Relaxed structures: Ti3Ag

Films of Ti3Ag with (100) faces were cut to different thicknesses. Each has the bulk's composition, and bare surfaces. Indices refer to the conventional cell of the ordered crystal (P4/nmm). On the cubic axes of the simpler crystal in which Ti and Ag aren't told apart, (100) is of the type {110}. The in-plane lattice was held at the bulk's, and all atoms relaxed.

Ti3Ag (P4/nmm), relaxed in r2SCAN:
{"group": "P4/nmm", "origin": 2, "cell": {"a": 2.896, "c": 16.43}, "sites": [["Ag", "2c", 0.25, 0.25, 0.4365], ["Ti", "2c", 0.25, 0.25, 0.1894], ["Ti", "2c", 0.25, 0.25, 0.6908], ["Ti", "2c", 0.25, 0.25, 0.9371]]}

Ti3Ag (P4/nmm), relaxed in PBEsol:
{"group": "P4/nmm", "origin": 2, "cell": {"a": 2.865, "c": 16.183}, "sites": [["Ag", "2c", 0.25, 0.25, 0.4365], ["Ti", "2c", 0.25, 0.25, 0.1886], ["Ti", "2c", 0.25, 0.25, 0.6909], ["Ti", "2c", 0.25, 0.25, 0.9371]]}

The (100) surface of Ti3Ag (P4/nmm), 4.3 Å film, relaxed in r2SCAN (doubtful: the cell's symmetry or starting geometry may have kept it from a lower structure):
12
Lattice="2.8959 0 0 0 16.4266 0 0 0 15.8651" pbc="T T F"
Ti 1.448 0.875 6.525
Ag 1.448 9.517 6.559
Ti 1.448 13.523 6.555
Ti 1.448 4.774 6.713
Ti 0 2.775 7.933
Ag 0 7.142 7.933
Ti 0 11.648 7.933
Ti 0 15.459 7.933
Ti 1.448 4.774 9.152
Ti 1.448 0.875 9.34
Ag 1.448 9.517 9.306
Ti 1.448 13.523 9.31

The (100) surface of Ti3Ag (P4/nmm), 4.3 Å film, relaxed in PBEsol (doubtful: the cell's symmetry or starting geometry may have kept it from a lower structure):
12
Lattice="2.8651 0 0 0 16.1827 0 0 0 15.8651" pbc="T T F"
Ti 1.433 0.863 6.532
Ag 1.433 9.359 6.569
Ti 1.433 13.318 6.559
Ti 1.433 4.723 6.721
Ti 0 2.732 7.933
Ag 0 7.061 7.933
Ti 0 11.465 7.933
Ti 0 15.217 7.933
Ti 1.433 4.723 9.144
Ti 1.433 0.863 9.333
Ag 1.433 9.359 9.296
Ti 1.433 13.318 9.306

The (100) surface of Ti3Ag (P4/nmm), 5.7 Å film, relaxed in r2SCAN:
16
Lattice="2.8959 0 0 0 16.4266 0 0 0 17.2976" pbc="T T F"
Ti 1.448 1.081 5.927
Ti 1.448 3.921 6.303
Ti 1.448 13.626 6.635
Ag 0 6.32 7.093
Ti 0 15.841 7.522
Ag 1.448 9.056 7.651
Ti 0 2.395 7.942
Ti 0 11.802 8.258
Ti 1.448 4.625 9.039
Ti 1.448 14.032 9.356
Ag 0 7.371 9.646
Ti 1.448 0.585 9.776
Ag 1.448 10.107 10.204
Ti 0 2.8 10.663
Ti 0 12.505 10.994
Ti 0 15.346 11.37

The (100) surface of Ti3Ag (P4/nmm), 5.7 Å film, relaxed in PBEsol:
16
Lattice="2.8651 0 0 0 16.1827 0 0 0 17.2976" pbc="T T F"
Ti 1.433 1.055 5.97
Ti 1.433 3.909 6.325
Ti 1.433 13.399 6.67
Ag 0 6.279 7.101
Ti 0 15.594 7.548
Ag 1.433 8.891 7.641
Ti 0 2.387 7.94
Ti 0 11.571 8.272
Ti 1.433 4.611 9.026
Ti 1.433 13.795 9.357
Ag 0 7.291 9.657
Ti 1.433 0.589 9.75
Ag 1.433 9.903 10.197
Ti 0 2.784 10.628
Ti 0 12.274 10.973
Ti 0 15.128 11.328

The (100) surface of Ti3Ag (P4/nmm), 7.2 Å film, relaxed in r2SCAN:
20
Lattice="2.8959 0 0 0 16.4266 0 0 0 18.7301" pbc="T T F"
Ag 1.448 9.474 6.541
Ti 1.448 1.093 6.554
Ti 1.448 13.354 6.555
Ti 1.448 4.781 6.674
Ag 0 7.137 7.691
Ti 0 15.42 7.786
Ti 0 3.005 8.041
Ti 0 11.477 7.967
Ti 1.448 0.866 9.365
Ti 1.448 5.114 9.365
Ag 1.448 9.187 9.365
Ti 1.448 13.459 9.365
Ti 0 3.005 10.69
Ti 0 11.477 10.763
Ti 0 15.42 10.944
Ag 0 7.137 11.039
Ti 1.448 4.781 12.056
Ti 1.448 1.093 12.176
Ag 1.448 9.474 12.189
Ti 1.448 13.354 12.175

The (100) surface of Ti3Ag (P4/nmm), 7.2 Å film, relaxed in PBEsol:
20
Lattice="2.8651 0 0 0 16.1827 0 0 0 18.7301" pbc="T T F"
Ti 1.433 13.101 6.547
Ti 1.433 1.118 6.571
Ag 1.433 9.381 6.567
Ti 1.433 4.714 6.785
Ag 0 7.078 7.729
Ti 0 15.157 7.66
Ti 0 11.327 8.013
Ti 0 2.897 8.094
Ti 1.433 0.72 9.365
Ti 1.433 5.066 9.365
Ag 1.433 9.064 9.365
Ti 1.433 13.333 9.365
Ti 0 2.897 10.637
Ti 0 11.327 10.717
Ag 0 7.078 11.001
Ti 0 15.157 11.07
Ti 1.433 4.714 11.945
Ti 1.433 1.118 12.159
Ag 1.433 9.381 12.163
Ti 1.433 13.101 12.183

The (100) surface of Ti3Ag (P4/nmm), 8.6 Å film, relaxed in r2SCAN:
24
Lattice="2.8959 0 0 0 16.4266 0 0 0 20.1627" pbc="T T F"
Ag 1.448 9.363 6.499
Ti 1.448 13.366 6.544
Ti 1.448 1.07 6.571
Ti 1.448 4.753 6.657
Ag 0 7.078 7.695
Ti 0 11.403 7.892
Ti 0 15.412 7.869
Ti 0 3.016 8.046
Ti 1.448 0.961 9.344
Ag 1.448 9.214 9.341
Ti 1.448 13.351 9.303
Ti 1.448 5.074 9.412
Ag 0 7.213 10.821
Ti 0 11.353 10.75
Ti 0 15.465 10.819
Ti 0 3.075 10.859
Ti 1.448 13.411 12.116
Ti 1.448 1.014 12.293
Ti 1.448 5.023 12.27
Ag 1.448 9.349 12.468
Ti 0 11.673 13.505
Ti 0 3.061 13.619
Ti 0 15.357 13.592
Ag 0 7.063 13.664

The (100) surface of Ti3Ag (P4/nmm), 8.6 Å film, relaxed in PBEsol:
24
Lattice="2.8651 0 0 0 16.1827 0 0 0 20.1627" pbc="T T F"
Ag 1.433 9.235 6.518
Ti 1.433 1.057 6.619
Ti 1.433 13.152 6.595
Ti 1.433 4.701 6.695
Ag 0 7 7.718
Ti 0 11.217 7.936
Ti 0 15.164 7.893
Ti 0 2.969 8.061
Ag 1.433 9.058 9.338
Ti 1.433 13.144 9.339
Ti 1.433 0.948 9.366
Ti 1.433 5.035 9.411
Ti 0 3.039 10.823
Ag 0 7.125 10.825
Ti 0 11.148 10.752
Ti 0 15.234 10.797
Ti 1.433 13.214 12.102
Ti 1.433 4.966 12.227
Ti 1.433 1.018 12.27
Ag 1.433 9.183 12.445
Ti 0 11.482 13.468
Ti 0 15.126 13.544
Ti 0 3.03 13.567
Ag 0 6.948 13.645
